Relaxed structures: WMo

In WMo, a fraction x of the W atoms was replaced by Al. Every composition used one cell of 6 atoms with 3 of these sites, and the atoms and the lattice relaxed.

AlMo (P2/m), relaxed in PBEsol (VASP):
{"group": "P2/m", "cell": {"a": 2.696, "b": 4.501, "c": 7.555, "beta": 95.31}, "sites": [["Al", "1g", 0.5, 0, 0.5], ["Al", "2n", 0.2298, 0.5, 0.3234], ["Mo", "1e", 0.5, 0.5, 0], ["Mo", "2m", 0.1499, 0, 0.8243]]}
